Relaxed structures: La5InTe4

One point defect at a time was put into La5InTe4: Te vacancy; La vacancy (next to 1 In and 5 Te); In interstitial. The perfect cell has 30 atoms. Its lattice was held, and the atoms relaxed.

La5InTe4 (I4/m), relaxed in r2SCAN+D4 (our DFT code):
{"group": "I4/m", "cell": {"a": 10.295, "c": 6.49}, "sites": [["In", "2b", 0, 0, 0.5], ["La", "2a", 0, 0, 0], ["La", "8h", 0.0986, 0.7045, 0.5], ["Te", "8h", 0.0985, 0.6986, 0]]}

La5InTe4 (I4/m), relaxed in optB88-vdW (CP2K):
{"group": "I4/m", "cell": {"a": 10.347, "c": 6.521}, "sites": [["In", "2b", 0, 0, 0.5], ["La", "2a", 0, 0, 0], ["La", "8h", 0.0983, 0.7044, 0.5], ["Te", "8h", 0.0985, 0.6989, 0]]}

A neutral Te vacancy in La5InTe4 (I4/m), 30-atom cell, relaxed in r2SCAN (our DFT code):
29
Lattice="-10.3293 0 0 0 -10.3293 0 5.1646 5.1646 9.7657" pbc="T T T"
La -6.148 -8.21 0
Te -9.264 -7.234 0
La -2.087 -6.216 0
In -5.133 -5.129 0
La -8.214 -4.145 0
Te -1.022 -3.147 0
La -4.139 -2.081 0
Te -7.238 -1.002 0
La -0.013 -0.003 0
Te -2.057 -6.187 3.249
Te -4.155 -2.044 3.249
In -0.018 0.002 3.241
La -3.054 1.024 3.216
Te -6.179 -8.279 3.25
La 1.014 -7.285 3.253
La -5.165 -5.171 3.26
Te -8.286 -4.15 3.29
La -1.033 -3.055 3.261
La -7.277 -1.015 3.258
La -2.113 -6.179 6.508
In -5.182 -5.162 6.525
Te -1.015 -3.114 6.516
La -4.151 -2.12 6.513
Te 3.107 -1.022 6.517
La -0.001 -0.006 6.506
Te -3.121 1.014 6.476
La -6.198 2.11 6.505
Te 1.01 3.121 6.517
La 2.11 -4.141 6.55

A neutral Te vacancy in La5InTe4 (I4/m), 30-atom cell, relaxed in PBEsol (our DFT code):
29
Lattice="-10.1478 0 0 0 -10.1478 0 5.0739 5.0739 9.6006" pbc="T T T"
La -6.052 -8.099 0
Te -9.086 -7.117 0
La -2.006 -6.116 0
In -5.033 -5.027 0
La -8.103 -4.059 0
Te -1.014 -3.086 0
La -4.053 -1.994 0
Te -7.122 -0.989 0
La -0.011 -0.006 0
Te -6.083 -8.124 3.197
La 1.003 -7.117 3.197
Te -2.032 -6.091 3.192
La -5.077 -5.08 3.205
Te -8.133 -4.068 3.238
La -1.025 -3.045 3.207
Te -4.071 -2.018 3.196
La -7.109 -1.007 3.204
In -0.019 0.001 3.186
La -3.039 1.014 3.167
La -2.035 -6.081 6.397
In -5.092 -5.073 6.415
La 2.035 -4.06 6.434
Te -1.009 -3.05 6.404
La -4.07 -2.043 6.404
Te 3.042 -1.017 6.408
La -0.003 -0.007 6.396
Te -3.059 1.006 6.362
La -6.098 2.029 6.394
Te 1.002 3.056 6.405

A neutral Te vacancy in La5InTe4 (I4/m), 30-atom cell, relaxed in r2SCAN+D4 (our DFT code):
29
Lattice="-10.295 0 0 0 -10.295 0 5.1475 5.1475 9.7349" pbc="T T T"
La -6.12 -8.187 0
Te -9.229 -7.212 0
La -2.078 -6.204 0
In -5.114 -5.109 0
La -8.188 -4.131 0
Te -1.02 -3.139 0
La -4.123 -2.065 0
Te -7.217 -0.998 0
La -0.021 -0.002 0
Te -6.16 -8.251 3.24
La 1.011 -7.257 3.243
Te -2.051 -6.166 3.239
La -5.149 -5.153 3.25
La -1.031 -3.047 3.25
Te -4.141 -2.038 3.239
La -7.251 -1.012 3.248
In -0.018 0.002 3.23
La -3.047 1.022 3.197
Te -8.258 -4.136 3.282
La -2.104 -6.16 6.487
In -5.165 -5.145 6.505
La 2.1 -4.126 6.537
Te -1.012 -3.103 6.495
La -4.136 -2.11 6.492
Te 3.096 -1.019 6.496
La -0.001 -0.006 6.485
Te -3.11 1.012 6.453
La -6.178 2.1 6.485
Te 1.006 3.11 6.496

A neutral Te vacancy in La5InTe4 (I4/m), 30-atom cell, relaxed in optB88-vdW (CP2K):
29
Lattice="-10.3472 0 0 0 -10.3472 0 5.1736 5.1736 9.7821" pbc="T T T"
La -0.043 -10.345 0
La -6.116 -8.233 0
Te -9.26 -7.258 0
La -2.087 -6.261 0
In -5.132 -5.124 0
La -8.23 -4.152 0
Te -1.03 -3.163 0
La -4.146 -2.053 0
Te -7.269 -0.998 0
In -0.016 0.001 3.249
La -3.065 1.027 3.194
Te -6.194 -8.288 3.257
La 1.013 -7.292 3.254
Te -2.063 -6.195 3.255
La -5.177 -5.18 3.266
Te -8.298 -4.158 3.309
La -1.032 -3.064 3.265
Te -4.164 -2.052 3.256
La -7.289 -1.016 3.266
La -2.115 -6.189 6.516
In -5.19 -5.173 6.534
Te -1.021 -3.115 6.525
La -4.16 -2.119 6.528
Te 3.11 -1.022 6.527
La -0.003 -0.007 6.516
Te -3.124 1.016 6.473
La -6.206 2.11 6.517
Te 1.01 3.122 6.526
La 2.109 -4.146 6.588

A neutral La vacancy (next to 1 In and 5 Te) in La5InTe4 (I4/m), 30-atom cell, relaxed in r2SCAN (our DFT code):
29
Lattice="-10.3293 0 0 0 -10.3293 0 5.1646 5.1646 9.7657" pbc="T T T"
La -10.321 -10.302 0
Te -3.14 -9.324 0
Te -9.296 -7.207 0
La -2.099 -6.201 0
In -5.144 -5.143 0
La -8.238 -4.14 0
Te -1.021 -3.107 0
La -4.172 -2.1 0
Te -7.228 -1.014 0
Te -6.182 -8.287 3.234
La 1.045 -7.287 3.236
La -7.272 -0.997 3.229
La -3.07 1.019 3.223
Te -2.042 -6.185 3.262
La -5.164 -5.182 3.263
Te -8.272 -4.145 3.264
La -1.017 -3.046 3.261
Te -4.154 -2.054 3.268
In -0.003 0.004 3.255
La -2.107 -6.162 6.537
In -5.168 -5.161 6.511
La 2.095 -4.146 6.543
Te -1.017 -3.122 6.532
La -4.119 -2.123 6.53
Te 3.122 -1.021 6.504
La 0.001 -0.018 6.502
Te -3.108 1.02 6.502
La -6.182 2.119 6.505
Te 1.011 3.111 6.498

A neutral La vacancy (next to 1 In and 5 Te) in La5InTe4 (I4/m), 30-atom cell, relaxed in PBEsol (our DFT code):
29
Lattice="-10.1478 0 0 0 -10.1478 0 5.0739 5.0739 9.6006" pbc="T T T"
La -0.009 -10.115 0
Te -3.127 -9.145 0
Te -9.043 -7.102 0
La -1.979 -6.125 0
In -5.06 -5.123 0
La -8.139 -4.03 0
Te -1.023 -3.044 0
La -4.099 -2.047 0
Te -7.098 -0.951 0
Te -6.086 -8.131 3.138
La 1.028 -7.111 3.187
Te -2.018 -6.085 3.205
La -5.072 -5.091 3.225
Te -8.118 -4.06 3.208
La -1.01 -3.036 3.213
Te -4.072 -2.031 3.208
La -7.108 -0.997 3.18
In -0.007 0.004 3.193
La -3.056 1.011 3.174
La -2.034 -6.071 6.421
In -5.081 -5.07 6.407
La 2.018 -4.063 6.427
La -4.046 -2.037 6.414
Te 3.056 -1.011 6.395
La 0.001 -0.018 6.376
Te -3.045 1.014 6.392
La -6.083 2.038 6.387
Te 1.002 3.043 6.392
Te -1.012 -3.057 6.463

A neutral La vacancy (next to 1 In and 5 Te) in La5InTe4 (I4/m), 30-atom cell, relaxed in r2SCAN+D4 (our DFT code):
29
Lattice="-10.295 0 0 0 -10.295 0 5.1475 5.1475 9.7349" pbc="T T T"
La -10.291 -10.266 0
Te -3.141 -9.29 0
Te -9.249 -7.187 0
La -2.084 -6.185 0
In -5.127 -5.137 0
La -8.212 -4.122 0
Te -1.02 -3.096 0
La -4.159 -2.094 0
Te -7.203 -0.999 0
Te -6.162 -8.259 3.212
La 1.043 -7.26 3.226
La -7.245 -0.995 3.219
In -0.004 0.004 3.244
La -3.063 1.016 3.213
Te -2.036 -6.165 3.252
La -5.147 -5.166 3.253
Te -8.244 -4.13 3.254
La -1.015 -3.039 3.254
Te -4.14 -2.048 3.257
La -2.098 -6.143 6.516
In -5.152 -5.144 6.491
La 2.084 -4.131 6.522
Te -1.015 -3.111 6.523
La -4.105 -2.112 6.509
Te 3.112 -1.018 6.483
La 0.001 -0.018 6.481
Te -3.097 1.018 6.481
La -6.163 2.109 6.481
Te 1.008 3.099 6.477

A neutral La vacancy (next to 1 In and 5 Te) in La5InTe4 (I4/m), 30-atom cell, relaxed in optB88-vdW (CP2K):
29
Lattice="-10.3472 0 0 0 -10.3472 0 5.1736 5.1736 9.7821" pbc="T T T"
La -0.019 -10.312 0
Te -3.193 -9.334 0
Te -9.242 -7.237 0
La -2.054 -6.234 0
In -5.168 -5.231 0
La -8.262 -4.121 0
Te -1.036 -3.11 0
La -4.195 -2.122 0
Te -7.239 -0.972 0
Te -6.196 -8.293 3.196
La 1.041 -7.285 3.24
La -7.279 -0.997 3.238
La -3.081 1.02 3.228
Te -2.047 -6.194 3.268
La -5.169 -5.19 3.281
Te -8.282 -4.145 3.271
La -1.012 -3.056 3.285
Te -4.157 -2.065 3.271
In -0.006 0.007 3.258
La -2.106 -6.171 6.545
In -5.18 -5.167 6.524
La -4.133 -2.112 6.542
Te 3.126 -1.02 6.514
La 0.004 -0.016 6.501
Te -3.108 1.029 6.511
La -6.186 2.118 6.497
Te 1.016 3.109 6.511
La 2.093 -4.154 6.554
Te -1.022 -3.12 6.586

A neutral In interstitial in La5InTe4 (I4/m), 30-atom cell, relaxed in r2SCAN (our DFT code):
31
Lattice="-10.3293 0 0 0 -10.3293 0 5.1646 5.1646 9.7657" pbc="T T T"
Te -3.1 -9.309 0.02
La -6.18 -8.206 0.011
La -2.12 -6.171 0.013
La -8.215 -4.14 0.028
Te -1.013 -3.099 0.013
La -4.15 -2.111 0.01
In -5.169 -5.152 0.099
La 0.96 -7.054 3.145
La -7.039 -1.23 3.09
Te -6.058 -8.226 3.163
In -0.069 -0.057 3.159
Te -2.095 -6.173 3.262
La -5.154 -5.14 3.299
Te -8.238 -4.125 3.278
La -0.961 -3.1 3.259
Te -3.99 -2.075 3.262
La -3.042 1.03 3.265
In 1.933 0.903 4.723
La -2.15 -6.171 6.504
In -5.177 -5.139 6.513
La 2.109 -4.15 6.537
Te -1.022 -3.131 6.518
La -4.13 -2.114 6.509
Te -3.17 1.039 6.528
La -6.219 2.158 6.534
Te 3.167 -1.145 6.6
Te 0.896 3.233 6.6
La -0.146 -0.04 6.742
La -5.152 -5.15 9.727
Te -4.146 -2.04 9.727
Te -2.055 4.159 9.702

A neutral In interstitial in La5InTe4 (I4/m), 30-atom cell, relaxed in PBEsol (our DFT code):
31
Lattice="-10.1478 0 0 0 -10.1478 0 5.0739 5.0739 9.6006" pbc="T T T"
Te -3.039 -9.134 0.018
La -6.084 -8.112 0.005
La -2.039 -6.071 0.014
La -8.114 -4.062 0.024
Te -1.002 -3.033 0.03
La -4.059 -2.037 0.006
In -5.08 -5.067 0.114
La -6.889 -1.182 3.041
Te -5.989 -8.052 3.123
La 0.934 -6.893 3.066
In -0.094 -0.068 3.113
Te -2.083 -6.08 3.2
Te -8.076 -4.026 3.223
La -0.951 -3.094 3.209
Te -3.908 -2.047 3.197
La -3.04 1.019 3.209
La -5.064 -5.036 3.255
In 1.891 0.921 4.661
La -2.074 -6.085 6.383
In -5.082 -5.035 6.41
La 2.035 -4.068 6.425
Te -1.017 -3.094 6.408
La -4.037 -2.03 6.384
Te -3.092 1.025 6.419
Te 3.108 -1.117 6.475
La -6.074 2.094 6.46
Te 0.911 3.142 6.469
La -0.146 -0.075 6.626
Te -4.063 -2.017 9.543
Te -2.022 4.065 9.532
La -5.059 -5.06 9.568

A neutral In interstitial in La5InTe4 (I4/m), 30-atom cell, relaxed in r2SCAN+D4 (our DFT code):
31
Lattice="-10.295 0 0 0 -10.295 0 5.1475 5.1475 9.7349" pbc="T T T"
Te -3.09 -9.277 0.02
La -6.162 -8.182 0.009
La -2.11 -6.151 0.013
La -8.191 -4.124 0.028
Te -1.01 -3.088 0.014
La -4.134 -2.101 0.011
In -5.153 -5.135 0.101
La 0.957 -7.03 3.135
La -7.013 -1.226 3.079
In -0.07 -0.058 3.149
Te -6.041 -8.198 3.155
La -0.957 -3.094 3.249
Te -2.09 -6.153 3.25
La -5.138 -5.122 3.29
Te -8.209 -4.11 3.268
Te -3.975 -2.069 3.252
La -3.035 1.027 3.255
In 1.928 0.9 4.71
La -2.141 -6.153 6.482
In -5.16 -5.12 6.493
La 2.099 -4.135 6.516
Te -1.019 -3.122 6.496
La -4.113 -2.103 6.487
Te -3.159 1.036 6.508
La -6.197 2.151 6.517
Te 3.156 -1.139 6.576
Te 0.894 3.22 6.578
La -0.146 -0.042 6.72
La -5.135 -5.132 9.697
Te -4.133 -2.034 9.696
Te -2.048 4.144 9.67

A neutral In interstitial in La5InTe4 (I4/m), 30-atom cell, relaxed in optB88-vdW (CP2K):
31
Lattice="-10.3472 0 0 0 -10.3472 0 5.1736 5.1736 9.7821" pbc="T T T"
Te -3.103 -9.322 0.022
La -6.188 -8.226 0.001
La -2.118 -6.174 0.023
La -8.236 -4.15 0.03
Te -1.016 -3.1 0.016
La -4.161 -2.112 0.021
In -5.176 -5.163 0.111
La 0.944 -7.055 3.126
La -7.041 -1.226 3.074
In -0.08 -0.072 3.146
Te -6.064 -8.221 3.165
Te -2.112 -6.187 3.266
La -5.162 -5.132 3.313
Te -8.245 -4.127 3.29
La -0.959 -3.124 3.263
Te -3.99 -2.076 3.271
La -3.046 1.03 3.274
In 1.928 0.914 4.746
La -2.161 -6.185 6.507
In -5.187 -5.141 6.523
Te -1.018 -3.148 6.525
La -4.12 -2.114 6.515
Te -3.175 1.042 6.541
La 2.11 -4.165 6.552
Te 3.184 -1.157 6.618
La -6.212 2.173 6.562
Te 0.892 3.236 6.616
La -0.162 -0.061 6.766
La -5.163 -5.16 9.736
Te -4.153 -2.051 9.733
Te -2.065 4.167 9.708
